Computed properties of Ge6S3Se2Te (P4/mmm)

This crystal was derived from Pb6S3Se2Te (P4/mmm; itself made from Pb2SSe by substitution) by replacing Pb by Sn, then replacing Sn by Ge.

We optimised the atoms and lattice with plane-wave PBE in VASP, keeping the symmetry. For comparison we relaxed it with the machine-learned potential SevenNet-l3i5.

Computing times, on virtual CPUs of a shared server
Method | k-points | One run
PBE (VASP) | 7×7×2 | 6 min on 1 CPU
SevenNet-l3i5 | n/a | under 1 s on 1 CPU
One run is the wall time to compute the 12-atom cell from scratch, at fixed geometry with those k-points, plus any analysis of its bands, orbitals and charges, which differs between methods.

A machine-learned potential finds that this structure, once disturbed, distorts and gains at least 49 meV per atom. The formation energy's elemental references include the S8 molecule.

Method | Formation energy (eV/atom) | Volume per atom (Å³)
PBE | −0.134 | 22.30
SevenNet-l3i5 | −0.139 | 22.42

It has no band gap in PBE.

At 0 K, SevenNet-l3i5 finds it unstable, with imaginary vibration at the zone centre (down to 160i cm⁻¹).

The crystal is tetragonal, P4/mmm (No. 123), with a = 3.985 Å, c = 16.852 Å. Its sites are S 2g (0, 0, 0.1698), 1b (0, 0, 1/2); Se 2h (1/2, 1/2, 0.3359); Te 1c (1/2, 1/2, 0); Ge 1a (0, 0, 0), 2h (1/2, 1/2, 0.1731), 2g (0, 0, 0.3343), 1d (1/2, 1/2, 1/2).